Relaxed structures: Ba2SbNbO6

In Ba2SbNbO6, every Sb atom was replaced by As or Bi. Each began in the structure of Ba2SbNbO6, and the atoms and the lattice relaxed within its symmetry.

Ba2AsNbO6 (P4/mmm), held on the lattice of Ba2SbNbO6, relaxed in PBE (VASP):
{"group": "P4/mmm", "cell": {"a": 4.248, "c": 8.58}, "sites": [["As", "1c", 0.5, 0.5, 0], ["Ba", "2g", 0, 0, 0.2355], ["Nb", "1d", 0.5, 0.5, 0.5], ["O", "2e", 0, 0.5, 0.5], ["O", "2f", 0, 0.5, 0], ["O", "2h", 0.5, 0.5, 0.2717]]}
